Relaxed structures: CaCu4Zn4

Films of CaCu4Zn4 with (101) faces were cut to different thicknesses. Each has the bulk's composition, and bare surfaces. Indices refer to the conventional cell of the ordered crystal (I4/m). The in-plane lattice was held at the bulk's, and all atoms relaxed.

CaCu4Zn4 (I4/m), relaxed in r2SCAN+D3(BJ):
{"group": "I4/m", "cell": {"a": 8.181, "c": 4.256}, "sites": [["Ca", "2a", 0, 0, 0], ["Cu", "8h", 0.0949, 0.3939, 0], ["Zn", "8h", 0.1659, 0.276, 0.5]]}

The (101) surface of CaCu4Zn4 (I4/m), 3.8 Å film, relaxed in r2SCAN:
9
Lattice="6.2236 0.0029 0 -0.7392 6.1795 0 0 0 15.976" pbc="T T F"
Cu 2.451 2.42 6.815
Zn 3.629 4.607 6.754
Zn 0.055 1.966 6.956
Cu 4.083 0.647 7.657
Ca 0.744 4.863 7.988
Cu 4.368 2.903 8.32
Zn 2.173 1.581 9.02
Cu 6 1.131 9.161
Zn 4.084 5.123 9.222

The (101) surface of CaCu4Zn4 (I4/m), 3.8 Å film, relaxed in PBEsol:
9
Lattice="6.1795 0 0 -0.7368 6.1354 0 0 0 15.976" pbc="T T F"
Zn 3.611 4.569 6.748
Cu 2.433 2.405 6.82
Zn 0.049 1.953 6.949
Cu 4.052 0.643 7.639
Ca 0.737 4.828 7.988
Cu 4.338 2.878 8.338
Zn 2.162 1.568 9.027
Cu 5.957 1.116 9.156
Zn 4.042 5.087 9.228

The (101) surface of CaCu4Zn4 (I4/m), 3.8 Å film, relaxed in r2SCAN+D3(BJ):
9
Lattice="6.1639 0.0001 0 -0.7349 6.12 0 0 0 15.976" pbc="T T F"
Zn 3.603 4.553 6.741
Cu 2.421 2.373 6.805
Zn 0.038 1.929 6.939
Cu 4.047 0.634 7.646
Ca 0.735 4.816 7.988
Cu 4.322 2.879 8.33
Zn 2.167 1.583 9.037
Cu 5.948 1.139 9.171
Zn 4.031 5.079 9.235

The (101) surface of CaCu4Zn4 (I4/m), 7.6 Å film, relaxed in r2SCAN+D3(BJ):
18
Lattice="6.1639 0.0001 0 -0.7349 6.12 0 0 0 19.7619" pbc="T T F"
Cu 2.661 1.978 6.911
Zn 3.595 4.298 6.88
Zn 0.229 1.924 7.211
Cu 4.45 0.413 7.721
Ca 0.581 5.175 7.662
Cu 4.454 2.723 8.433
Zn 1.936 2.49 9.151
Zn 3.334 4.757 9.461
Cu -0.056 1.156 9.643
Cu 3.731 1.052 10.119
Zn -0.394 3.571 10.301
Zn 1.004 5.838 10.61
Cu 4.65 5.605 11.329
Cu 5.389 1.795 12.041
Ca 2.359 3.154 12.099
Zn 3.446 0.284 12.551
Cu 1.014 0.23 12.851
Zn 5.509 4.03 12.882

The (101) surface of CaCu4Zn4 (I4/m), 11.4 Å film, relaxed in r2SCAN:
27
Lattice="6.2236 0.0029 0 -0.7392 6.1795 0 0 0 23.5477" pbc="T T F"
Cu 2.521 2.286 6.67
Zn 3.463 4.527 6.787
Zn 0.107 1.948 7.128
Cu 4.183 0.601 7.621
Ca 0.599 5.063 7.93
Cu 4.358 2.852 8.304
Zn 2.082 1.952 8.951
Zn 3.837 5.056 9.292
Cu 6.074 1.163 9.467
Cu 3.884 1.028 10.286
Zn 5.294 3.301 10.497
Zn 1.639 0.38 10.92
Cu 4.945 5.521 11.406
Ca 2.228 3.547 11.774
Cu 5.735 1.577 12.142
Zn 3.556 0.536 12.628
Zn 5.385 3.797 13.05
Cu 0.572 6.066 13.262
Cu 4.606 5.934 14.081
Zn 0.619 2.039 14.255
Zn 2.374 5.143 14.597
Cu 0.098 4.243 15.244
Ca 3.857 2.031 15.618
Cu 1.013 0.314 15.926
Zn 4.349 5.147 16.419
Zn 0.993 2.568 16.761
Cu 1.935 4.809 16.878

The (101) surface of CaCu4Zn4 (I4/m), 11.4 Å film, relaxed in PBEsol:
27
Lattice="6.1795 0 0 -0.7368 6.1354 0 0 0 23.5477" pbc="T T F"
Cu 2.582 2.006 6.737
Zn 3.372 4.333 6.815
Zn 0.162 1.892 7.128
Cu 4.292 0.451 7.621
Ca 0.555 5.088 7.999
Cu 4.367 2.716 8.324
Zn 2.008 2.176 9.046
Zn 3.661 4.875 9.332
Cu 6.03 1.12 9.485
Cu 3.816 0.981 10.222
Zn 5.313 3.264 10.501
Zn 1.617 0.361 10.944
Cu 4.86 5.483 11.37
Ca 2.211 3.521 11.774
Cu 5.74 1.559 12.177
Zn 3.541 0.545 12.604
Zn 5.288 3.777 13.046
Cu 0.605 6.061 13.326
Cu 4.57 5.922 14.062
Zn 0.76 2.167 14.215
Zn 2.413 4.865 14.502
Cu 0.054 4.326 15.224
Ca 3.866 1.954 15.549
Cu 0.866 0.455 15.926
Zn 4.259 5.15 16.42
Zn 1.049 2.709 16.733
Cu 1.839 5.036 16.811

The (101) surface of CaCu4Zn4 (I4/m), 11.4 Å film, relaxed in r2SCAN+D3(BJ):
27
Lattice="6.1639 0.0001 0 -0.7349 6.12 0 0 0 23.5477" pbc="T T F"
Cu 2.54 2.09 6.713
Zn 3.405 4.378 6.798
Zn 0.13 1.907 7.125
Cu 4.232 0.5 7.621
Ca 0.572 5.058 7.96
Cu 4.337 2.754 8.328
Zn 2.015 2.111 9.028
Zn 3.691 4.913 9.328
Cu 6.014 1.123 9.479
Cu 3.818 0.997 10.252
Zn 5.299 3.265 10.498
Zn 1.619 0.354 10.929
Cu 4.866 5.465 11.386
Ca 2.205 3.512 11.774
Cu 5.708 1.56 12.162
Zn 3.526 0.55 12.618
Zn 5.276 3.759 13.05
Cu 0.592 6.027 13.295
Cu 4.56 5.901 14.069
Zn 0.719 2.111 14.22
Zn 2.396 4.913 14.52
Cu 0.073 4.27 15.219
Ca 3.838 1.966 15.588
Cu 0.912 0.404 15.927
Zn 4.28 5.117 16.422
Zn 1.005 2.647 16.75
Cu 1.87 4.934 16.835

The (101) surface of CaCu4Zn4 (I4/m), 15.1 Å film, relaxed in r2SCAN:
36
Lattice="6.2236 0.0029 0 -0.7392 6.1795 0 0 0 27.3335" pbc="T T F"
Cu 2.505 2.322 6.633
Zn 3.476 4.55 6.75
Zn 0.091 1.952 7.095
Cu 4.163 0.616 7.586
Ca 0.612 5.037 7.881
Cu 4.349 2.863 8.278
Zn 2.105 1.878 8.901
Zn 3.898 5.076 9.252
Cu 6.082 1.141 9.426
Cu 3.902 1.026 10.278
Zn 5.309 3.278 10.473
Zn 1.639 0.38 10.911
Cu 4.949 5.504 11.399
Ca 2.244 3.551 11.753
Cu 5.765 1.558 12.131
Zn 3.579 0.48 12.606
Zn 5.452 3.793 13.016
Cu 0.588 6.07 13.266
Cu 4.613 5.888 14.068
Zn 0.488 1.986 14.318
Zn 2.361 5.298 14.728
Cu 0.174 4.221 15.203
Ca 3.696 2.228 15.581
Cu 0.991 0.275 15.934
Zn 4.301 5.399 16.422
Zn 0.631 2.501 16.86
Cu 2.037 4.753 17.055
Cu -0.143 4.637 17.907
Zn 2.041 0.703 18.082
Zn 3.835 3.901 18.432
Cu 1.591 2.916 19.055
Ca 5.328 0.742 19.453
Cu 1.776 5.163 19.748
Zn -0.375 3.824 20.238
Zn 2.463 1.229 20.583
Cu 3.435 3.457 20.7

The (101) surface of CaCu4Zn4 (I4/m), 15.1 Å film, relaxed in PBEsol:
36
Lattice="6.1795 0 0 -0.7368 6.1354 0 0 0 27.3335" pbc="T T F"
Cu 2.587 1.869 6.769
Zn 3.307 4.242 6.835
Zn 0.165 1.818 7.099
Cu 4.316 0.352 7.639
Ca 0.499 5.041 8.01
Cu 4.384 2.64 8.291
Zn 2.01 2.23 9.085
Zn 3.58 4.763 9.36
Cu 6.042 1.084 9.462
Cu 3.827 0.928 10.191
Zn 5.31 3.205 10.481
Zn 1.622 0.339 10.917
Cu 4.866 5.434 11.338
Ca 2.203 3.516 11.903
Cu 5.748 1.503 12.157
Zn 3.556 0.477 12.573
Zn 5.379 3.752 12.998
Cu 0.588 6.02 13.278
Cu 4.57 5.85 14.056
Zn 0.516 1.982 14.335
Zn 2.339 5.258 14.76
Cu 0.147 4.232 15.177
Ca 3.691 2.218 15.43
Cu 1.029 0.301 15.996
Zn 4.273 5.395 16.416
Zn 0.585 2.529 16.852
Cu 2.068 4.806 17.143
Cu -0.147 4.651 17.871
Zn 2.315 0.971 17.973
Zn 3.885 3.504 18.248
Cu 1.511 3.094 19.042
Ca 5.395 0.694 19.323
Cu 1.579 5.383 19.695
Zn -0.449 3.916 20.235
Zn 2.588 1.493 20.499
Cu 3.307 3.865 20.565

The (101) surface of CaCu4Zn4 (I4/m), 15.1 Å film, relaxed in r2SCAN+D3(BJ):
36
Lattice="6.1639 0.0001 0 -0.7349 6.12 0 0 0 27.3335" pbc="T T F"
Cu 2.511 1.997 6.766
Zn 3.393 4.302 6.802
Zn 0.096 1.883 7.117
Cu 4.235 0.428 7.603
Ca 0.569 5.056 7.93
Cu 4.311 2.685 8.337
Zn 1.951 2.194 9.091
Zn 3.682 4.852 9.337
Cu 5.989 1.038 9.454
Cu 3.794 0.972 10.223
Zn 5.402 3.235 10.449
Zn 1.603 0.342 10.923
Cu 4.861 5.422 11.379
Ca 2.265 3.506 11.882
Cu 5.709 1.522 12.144
Zn 3.541 0.479 12.582
Zn 5.409 3.749 12.999
Cu 0.59 6.027 13.287
Cu 4.555 5.813 14.046
Zn 0.471 1.972 14.334
Zn 2.339 5.241 14.751
Cu 0.171 4.198 15.19
Ca 3.615 2.214 15.451
Cu 1.019 0.298 15.955
Zn 4.277 5.378 16.41
Zn 0.478 2.485 16.884
Cu 2.086 4.748 17.11
Cu -0.109 4.682 17.88
Zn 2.198 0.868 17.996
Zn 3.929 3.526 18.243
Cu 1.569 3.035 18.997
Ca 5.311 0.665 19.403
Cu 1.645 5.292 19.73
Zn -0.379 3.837 20.217
Zn 2.488 1.418 20.531
Cu 3.369 3.723 20.568
